Relaxed structures: CrIn2Se4

One point defect at a time was put into CrIn2Se4: In-on-Cr antisite; In-on-Se antisite (next to 2 Cr and 2 In); Cr-on-In antisite (6-fold site). The perfect cell has 28 atoms. Its lattice was held, and the atoms relaxed.

CrIn2Se4 (Imma), spin-polarized, relaxed in r2SCAN:
{"group": "Imma", "cell": {"a": 7.954, "b": 8.081, "c": 11.039}, "sites": [["Cr", "4c", 0.25, 0.25, 0.25], ["In", "4a", 0, 0, 0], ["In", "4e", 0, 0.25, 0.6332], ["Se", "8h", 0, 0.0356, 0.2471], ["Se", "8i", 0.2357, 0.25, 0.0143]]}

A neutral In-on-Cr antisite in CrIn2Se4 (Imma), 28-atom cell, spin-polarized, relaxed in r2SCAN:
{"group": "P2/m", "cell": {"a": 7.954, "b": 8.081, "c": 11.039, "beta": 90.0}, "sites": [["Cr", "1a", 0, 0, 0], ["Cr", "1f", 0, 0.5, 0.5], ["Cr", "1h", 0.5, 0.5, 0.5], ["In", "1d", 0.5, 0, 0], ["In", "2m", 0.2436, 0, 0.6108], ["In", "2n", 0.2538, 0.5, 0.8755], ["In", "4o", 0.2464, 0.2492, 0.2539], ["Se", "2m", 0.013, 0, 0.2363], ["Se", "2m", 0.4842, 0, 0.2487], ["Se", "2n", 0.0122, 0.5, 0.2676], ["Se", "2n", 0.4811, 0.5, 0.2659], ["Se", "4o", 0.2392, 0.2252, 0.0053], ["Se", "4o", 0.2497, 0.2886, 0.4988]]}

A neutral In-on-Cr antisite in CrIn2Se4 (Imma), 28-atom cell, spin-polarized, relaxed in PBEsol:
{"group": "P2/m", "cell": {"a": 7.79, "b": 8.055, "c": 10.969, "beta": 90.0}, "sites": [["Cr", "1a", 0, 0, 0], ["Cr", "1f", 0, 0.5, 0.5], ["Cr", "1h", 0.5, 0.5, 0.5], ["In", "1d", 0.5, 0, 0], ["In", "2m", 0.2345, 0, 0.6033], ["In", "2n", 0.2488, 0.5, 0.8768], ["In", "4o", 0.2492, 0.2475, 0.2539], ["Se", "2m", 0.0123, 0, 0.2287], ["Se", "2m", 0.4898, 0, 0.2512], ["Se", "2n", 0.0136, 0.5, 0.2733], ["Se", "2n", 0.4851, 0.5, 0.2701], ["Se", "4o", 0.2319, 0.2188, 0.0052], ["Se", "4o", 0.248, 0.2998, 0.4986]]}

A neutral In-on-Se antisite (next to 2 Cr and 2 In) in CrIn2Se4 (Imma), 28-atom cell, spin-polarized, relaxed in r2SCAN:
28
Lattice="-7.9539 0 0 0 -8.0806 0 0 0 11.0392" pbc="T T T"
Se -6.03 -2.011 0.164
Se -1.924 -2.011 0.164
In -3.977 -5.951 1.353
In 0 -3.769 2.74
Cr -5.847 -1.863 2.736
Cr -2.107 -1.863 2.736
Se 0 -0.399 2.733
Se -3.977 -3.708 2.799
Se -3.977 -0.032 2.841
In 0 -6.166 4.103
Se -5.849 -2.044 5.313
Se -2.105 -2.044 5.313
In -3.977 -8.073 5.548
In -3.977 -4.067 5.562
Se -5.842 -6.09 5.754
Se -2.112 -6.09 5.754
In 0 -2.04 6.97
Se -3.977 -7.798 8.236
Se 0 -7.811 8.295
Cr -5.949 -6.082 8.293
Cr -2.005 -6.082 8.293
Se 0 -4.363 8.304
Se -3.977 -4.281 8.293
In -3.977 -1.954 9.608
Se -6.046 -6.176 10.828
Se -1.908 -6.176 10.828
In 0 -4.106 11.006
In 0 -0.08 11.021

A neutral In-on-Se antisite (next to 2 Cr and 2 In) in CrIn2Se4 (Imma), 28-atom cell, spin-polarized, relaxed in PBEsol:
28
Lattice="-7.7905 0 0 0 -8.0553 0 0 0 10.9695" pbc="T T T"
Se -5.918 -1.999 0.191
Se -1.872 -1.999 0.191
In -3.895 -5.943 1.384
Se -3.895 -3.635 2.738
Cr -5.715 -1.86 2.682
Cr -2.076 -1.86 2.682
Se 0 -0.428 2.695
Se -3.895 -0.093 2.829
In 0 -3.691 2.886
In 0 -6.181 4.083
Se -5.771 -2.108 5.164
Se -2.019 -2.108 5.164
In -3.895 -4.116 5.463
In -3.895 -0.086 5.573
Se -5.739 -6.126 5.774
Se -2.052 -6.126 5.774
In 0 -2.015 6.943
Se 0 -7.679 8.241
Se -3.895 -4.357 8.204
Se -3.895 -7.685 8.261
Cr -5.832 -6.041 8.251
Cr -1.958 -6.041 8.251
Se 0 -4.393 8.255
In -3.895 -1.989 9.489
Se -5.943 -6.062 10.74
Se -1.848 -6.062 10.74
In 0 -4.012 10.947
In 0 -0.024 10.943

A neutral Cr-on-In antisite (6-fold site) in CrIn2Se4 (Imma), 28-atom cell, spin-polarized, relaxed in r2SCAN:
{"group": "P2/m", "cell": {"a": 8.081, "b": 7.954, "c": 11.039, "beta": 90.0}, "sites": [["Cr", "1d", 0.5, 0, 0], ["Cr", "4o", 0.2531, 0.2491, 0.2472], ["In", "1a", 0, 0, 0], ["In", "1f", 0, 0.5, 0.5], ["In", "1h", 0.5, 0.5, 0.5], ["In", "2m", 0.2513, 0, 0.6361], ["In", "2n", 0.2507, 0.5, 0.8735], ["Se", "2m", 0.0385, 0, 0.2467], ["Se", "2m", 0.4698, 0, 0.2337], ["Se", "2n", 0.0357, 0.5, 0.2511], ["Se", "2n", 0.4657, 0.5, 0.2524], ["Se", "4o", 0.2506, 0.2627, 0.4845], ["Se", "4o", 0.2625, 0.2254, 0.0125]]}

A neutral Cr-on-In antisite (6-fold site) in CrIn2Se4 (Imma), 28-atom cell, spin-polarized, relaxed in PBEsol:
{"group": "P2/m", "cell": {"a": 8.055, "b": 7.79, "c": 10.969, "beta": 90.0}, "sites": [["Cr", "1d", 0.5, 0, 0], ["Cr", "4o", 0.2558, 0.2486, 0.2454], ["In", "1a", 0, 0, 0], ["In", "1f", 0, 0.5, 0.5], ["In", "1h", 0.5, 0.5, 0.5], ["In", "2m", 0.2477, 0, 0.6372], ["In", "2n", 0.2525, 0.5, 0.8714], ["Se", "2m", 0.051, 0, 0.2469], ["Se", "2m", 0.465, 0, 0.2306], ["Se", "2n", 0.0472, 0.5, 0.247], ["Se", "2n", 0.4578, 0.5, 0.2519], ["Se", "4o", 0.2505, 0.2615, 0.4775], ["Se", "4o", 0.2705, 0.222, 0.0159]]}
